Relaxed structures: RbCrS2O8

In RbCrS2O8, one S atom in 6 was replaced by V, Se or Te. All runs used one cell of 36 atoms, in which the atoms and the lattice relaxed.

RbCrS2O8 (P-3), spin-polarized, relaxed in HSE06:
{"group": "P-3", "cell": {"a": 4.829, "c": 8.558}, "sites": [["Cr", "1b", 0, 0, 0.5], ["O", "2d", "1/3", "2/3", 0.136], ["O", "6g", 0.0716, 0.357, 0.3629], ["Rb", "1a", 0, 0, 0], ["S", "2d", "1/3", "2/3", 0.3051]]}

RbCrS2O8 (P-3), spin-polarized, relaxed in PBEsol:
{"group": "P-3", "cell": {"a": 4.797, "c": 8.397}, "sites": [["Cr", "1b", 0, 0, 0.5], ["O", "2d", "1/3", "2/3", 0.1278], ["O", "6g", 0.0613, 0.3541, 0.3606], ["Rb", "1a", 0, 0, 0], ["S", "2d", "1/3", "2/3", 0.3017]]}

RbCrS2O8 (P-3), spin-polarized, relaxed in r2SCAN+rVV10:
{"group": "P-3", "cell": {"a": 4.768, "c": 8.181}, "sites": [["Cr", "1b", 0, 0, 0.5], ["O", "2d", "1/3", "2/3", 0.8816], ["O", "6g", 0.0582, 0.7019, 0.6436], ["Rb", "1a", 0, 0, 0], ["S", "2d", "1/3", "2/3", 0.7044]]}

V substituting for S in RbCrS2O8 (P-3), 1 in 6, spin-polarized, relaxed in HSE06:
{"group": "R3", "cell": {"a": 8.503, "c": 25.569}, "sites": [["Cr", "9b", 0.0035, 0.6751, 0.1665], ["O", "3a", 0, 0, 0.2851], ["O", "3a", 0, 0, 0.6204], ["O", "3a", 0, 0, 0.9663], ["O", "9b", 0.0147, 0.3416, 0.3784], ["O", "9b", 0.0574, 0.8447, 0.8807], ["O", "9b", 0.06, 0.8752, 0.5443], ["O", "9b", 0.0833, 0.8949, 0.2087], ["O", "9b", 0.1852, 0.3975, 0.1187], ["O", "9b", 0.1875, 0.401, 0.4574], ["O", "9b", 0.1878, 0.3973, 0.7863], ["Rb", "9b", 0.0015, 0.6667, 0.0015], ["S", "3a", 0, 0, 0.2286], ["S", "3a", 0, 0, 0.5639], ["S", "9b", 0.0052, 0.3369, 0.4349], ["V", "3a", 0, 0, 0.9032]]}

V substituting for S in RbCrS2O8 (P-3), 1 in 6, spin-polarized, relaxed in PBEsol:
{"group": "R3", "cell": {"a": 8.438, "c": 24.984}, "sites": [["Cr", "9b", 0.0014, 0.6734, 0.8339], ["O", "3a", 0, 0, 0.2902], ["O", "3a", 0, 0, 0.635], ["O", "3a", 0, 0, 0.955], ["O", "9b", 0.0143, 0.3408, 0.0424], ["O", "9b", 0.0671, 0.8775, 0.2116], ["O", "9b", 0.0699, 0.8496, 0.5478], ["O", "9b", 0.0886, 0.8961, 0.876], ["O", "9b", 0.1887, 0.4028, 0.7855], ["O", "9b", 0.1926, 0.4024, 0.4523], ["O", "9b", 0.1928, 0.4077, 0.1235], ["Rb", "9b", 0.0026, 0.6635, 0.3337], ["S", "3a", 0, 0, 0.2318], ["S", "3a", 0, 0, 0.8966], ["S", "9b", 0.0056, 0.337, 0.1007], ["V", "3a", 0, 0, 0.5693]]}

V substituting for S in RbCrS2O8 (P-3), 1 in 6, spin-polarized, relaxed in r2SCAN:
{"group": "R3", "cell": {"a": 8.444, "c": 24.898}, "sites": [["Cr", "9b", 0.0078, 0.6684, 0.1663], ["O", "3a", 0, 0, 0.043], ["O", "3a", 0, 0, 0.3778], ["O", "3a", 0, 0, 0.6977], ["O", "9b", 0.0063, 0.3258, 0.9581], ["O", "9b", 0.0694, 0.5212, 0.8819], ["O", "9b", 0.0699, 0.5251, 0.2149], ["O", "9b", 0.0743, 0.5242, 0.5435], ["O", "9b", 0.1824, 0.7358, 0.4514], ["O", "9b", 0.1882, 0.1215, 0.1216], ["O", "9b", 0.1912, 0.1025, 0.4566], ["Rb", "9b", 0.0034, 0.67, 0.3329], ["S", "3a", 0, 0, 0.1012], ["S", "3a", 0, 0, 0.436], ["S", "9b", 0.0015, 0.3296, 0.8999], ["V", "3a", 0, 0, 0.7632]]}

V substituting for S in RbCrS2O8 (P-3), 1 in 6, spin-polarized, relaxed in r2SCAN+rVV10:
{"group": "R3", "cell": {"a": 8.382, "c": 24.304}, "sites": [["Cr", "9b", 0.0078, 0.6683, 0.4996], ["O", "3a", 0, 0, 0.0281], ["O", "3a", 0, 0, 0.3735], ["O", "3a", 0, 0, 0.7081], ["O", "9b", 0.0062, 0.3265, 0.2944], ["O", "9b", 0.0731, 0.5231, 0.2161], ["O", "9b", 0.0737, 0.5272, 0.5494], ["O", "9b", 0.078, 0.5261, 0.8779], ["O", "9b", 0.1843, 0.7405, 0.7836], ["O", "9b", 0.1902, 0.1197, 0.4539], ["O", "9b", 0.1928, 0.1012, 0.7888], ["Rb", "9b", 0.0006, 0.6638, 0.333], ["S", "3a", 0, 0, 0.433], ["S", "3a", 0, 0, 0.7676], ["S", "9b", 0.0014, 0.3296, 0.2348], ["V", "3a", 0, 0, 0.0951]]}

Se substituting for S in RbCrS2O8 (P-3), 1 in 6, spin-polarized, relaxed in HSE06:
{"group": "R3", "cell": {"a": 8.414, "c": 25.817}, "sites": [["Cr", "9b", 0.0014, 0.6627, 0.8327], ["O", "3a", 0, 0, 0.2854], ["O", "3a", 0, 0, 0.6204], ["O", "3a", 0, 0, 0.9628], ["O", "9b", 0.0097, 0.338, 0.379], ["O", "9b", 0.0661, 0.8777, 0.5451], ["O", "9b", 0.0786, 0.8885, 0.2099], ["O", "9b", 0.0825, 0.8708, 0.8802], ["O", "9b", 0.1881, 0.4029, 0.1196], ["O", "9b", 0.1898, 0.4051, 0.4563], ["O", "9b", 0.1903, 0.4026, 0.7864], ["Rb", "9b", 0.0016, 0.6702, 0.3348], ["S", "3a", 0, 0, 0.2294], ["S", "3a", 0, 0, 0.5644], ["S", "9b", 0.0032, 0.336, 0.435], ["Se", "3a", 0, 0, 0.9004]]}

Se substituting for S in RbCrS2O8 (P-3), 1 in 6, spin-polarized, relaxed in PBEsol:
{"group": "R3", "cell": {"a": 8.359, "c": 25.314}, "sites": [["Cr", "9b", 0.0013, 0.6629, 0.4994], ["O", "3a", 0, 0, 0.2899], ["O", "3a", 0, 0, 0.6322], ["O", "3a", 0, 0, 0.9548], ["O", "9b", 0.0098, 0.3379, 0.0429], ["O", "9b", 0.0721, 0.8792, 0.2125], ["O", "9b", 0.0842, 0.8901, 0.8772], ["O", "9b", 0.0893, 0.8708, 0.5477], ["O", "9b", 0.1922, 0.4084, 0.7856], ["O", "9b", 0.1942, 0.4112, 0.1224], ["O", "9b", 0.1949, 0.408, 0.4521], ["Rb", "9b", 0.0008, 0.6696, 0.0015], ["S", "3a", 0, 0, 0.2322], ["S", "3a", 0, 0, 0.8971], ["S", "9b", 0.0033, 0.3361, 0.1006], ["Se", "3a", 0, 0, 0.5679]]}

Se substituting for S in RbCrS2O8 (P-3), 1 in 6, spin-polarized, relaxed in r2SCAN:
{"group": "R3", "cell": {"a": 8.367, "c": 25.224}, "sites": [["Cr", "9b", 0.0052, 0.6705, 0.834], ["O", "3a", 0, 0, 0.0447], ["O", "3a", 0, 0, 0.3673], ["O", "3a", 0, 0, 0.7098], ["O", "9b", 0.0044, 0.3289, 0.6241], ["O", "9b", 0.0746, 0.5267, 0.8814], ["O", "9b", 0.075, 0.5243, 0.548], ["O", "9b", 0.0773, 0.526, 0.2116], ["O", "9b", 0.1915, 0.1197, 0.7871], ["O", "9b", 0.1927, 0.1095, 0.1222], ["O", "9b", 0.206, 0.7549, 0.1186], ["Rb", "9b", 0.0035, 0.6679, 0.6654], ["S", "3a", 0, 0, 0.1023], ["S", "3a", 0, 0, 0.7673], ["S", "9b", 0.0004, 0.3307, 0.5666], ["Se", "3a", 0, 0, 0.4314]]}

Se substituting for S in RbCrS2O8 (P-3), 1 in 6, spin-polarized, relaxed in r2SCAN+rVV10:
{"group": "R3", "cell": {"a": 8.309, "c": 24.653}, "sites": [["Cr", "9b", 0.005, 0.6704, 0.5007], ["O", "3a", 0, 0, 0.0311], ["O", "3a", 0, 0, 0.3736], ["O", "3a", 0, 0, 0.7085], ["O", "9b", 0.0035, 0.3293, 0.2936], ["O", "9b", 0.0779, 0.5284, 0.549], ["O", "9b", 0.0783, 0.526, 0.2156], ["O", "9b", 0.0802, 0.5278, 0.8795], ["O", "9b", 0.1933, 0.1181, 0.4527], ["O", "9b", 0.1943, 0.1085, 0.7878], ["O", "9b", 0.2078, 0.7584, 0.7844], ["Rb", "9b", 0.0038, 0.6684, 0.3321], ["S", "3a", 0, 0, 0.4324], ["S", "3a", 0, 0, 0.7673], ["S", "9b", 0.0002, 0.3309, 0.2348], ["Se", "3a", 0, 0, 0.0966]]}

Te substituting for S in RbCrS2O8 (P-3), 1 in 6, spin-polarized, relaxed in HSE06:
{"group": "R3", "cell": {"a": 8.502, "c": 25.978}, "sites": [["Cr", "9b", 0.0129, 0.6761, 0.8347], ["O", "3a", 0, 0, 0.051], ["O", "3a", 0, 0, 0.363], ["O", "3a", 0, 0, 0.714], ["O", "9b", 0.0118, 0.3215, 0.6202], ["O", "9b", 0.0647, 0.5228, 0.8817], ["O", "9b", 0.0657, 0.5171, 0.5487], ["O", "9b", 0.0712, 0.5211, 0.2072], ["O", "9b", 0.1848, 0.1269, 0.7889], ["O", "9b", 0.1875, 0.7527, 0.119], ["O", "9b", 0.1885, 0.1021, 0.1265], ["Rb", "9b", 0.0047, 0.6674, 0.6631], ["S", "3a", 0, 0, 0.1067], ["S", "3a", 0, 0, 0.7696], ["S", "9b", 0.0013, 0.3268, 0.5647], ["Te", "3a", 0, 0, 0.4318]]}

Te substituting for S in RbCrS2O8 (P-3), 1 in 6, spin-polarized, relaxed in PBEsol:
{"group": "R3", "cell": {"a": 8.455, "c": 25.423}, "sites": [["Cr", "9b", 0.0128, 0.6763, 0.8346], ["O", "3a", 0, 0, 0.0484], ["O", "3a", 0, 0, 0.3609], ["O", "3a", 0, 0, 0.7108], ["O", "9b", 0.0127, 0.3595, 0.2895], ["O", "9b", 0.0693, 0.5275, 0.8829], ["O", "9b", 0.0706, 0.5202, 0.5494], ["O", "9b", 0.078, 0.5253, 0.2069], ["O", "9b", 0.185, 0.759, 0.118], ["O", "9b", 0.1891, 0.1256, 0.788], ["O", "9b", 0.192, 0.0998, 0.1261], ["Rb", "9b", 0.0023, 0.6643, 0.6636], ["S", "3a", 0, 0, 0.1058], ["S", "3a", 0, 0, 0.7682], ["S", "9b", 0.0012, 0.3258, 0.5657], ["Te", "3a", 0, 0, 0.432]]}

Te substituting for S in RbCrS2O8 (P-3), 1 in 6, spin-polarized, relaxed in r2SCAN:
{"group": "R3", "cell": {"a": 8.456, "c": 25.348}, "sites": [["Cr", "9b", 0.0031, 0.6573, 0.832], ["O", "3a", 0, 0, 0.2856], ["O", "3a", 0, 0, 0.6227], ["O", "3a", 0, 0, 0.9737], ["O", "9b", 0.0216, 0.3447, 0.3765], ["O", "9b", 0.0644, 0.8763, 0.5456], ["O", "9b", 0.0905, 0.8996, 0.2081], ["O", "9b", 0.0918, 0.8556, 0.8822], ["O", "9b", 0.1864, 0.4046, 0.1171], ["O", "9b", 0.191, 0.4101, 0.458], ["O", "9b", 0.1926, 0.4035, 0.7839], ["Rb", "9b", 0.0051, 0.6668, 0.0033], ["S", "3a", 0, 0, 0.2284], ["S", "3a", 0, 0, 0.5655], ["S", "9b", 0.0075, 0.3399, 0.4336], ["Te", "3a", 0, 0, 0.903]]}

Te substituting for S in RbCrS2O8 (P-3), 1 in 6, spin-polarized, relaxed in r2SCAN+rVV10:
{"group": "R3", "cell": {"a": 8.398, "c": 24.728}, "sites": [["Cr", "9b", 0.0121, 0.6758, 0.8347], ["O", "3a", 0, 0, 0.0446], ["O", "3a", 0, 0, 0.3562], ["O", "3a", 0, 0, 0.7076], ["O", "9b", 0.0086, 0.3227, 0.6265], ["O", "9b", 0.0738, 0.5277, 0.8837], ["O", "9b", 0.0749, 0.5216, 0.5505], ["O", "9b", 0.0798, 0.5262, 0.2101], ["O", "9b", 0.1901, 0.1219, 0.7866], ["O", "9b", 0.1909, 0.7622, 0.1168], ["O", "9b", 0.1924, 0.0999, 0.1239], ["Rb", "9b", 0.0063, 0.6673, 0.6638], ["S", "3a", 0, 0, 0.1032], ["S", "3a", 0, 0, 0.7662], ["S", "9b", 0.0005, 0.327, 0.568], ["Te", "3a", 0, 0, 0.4287]]}
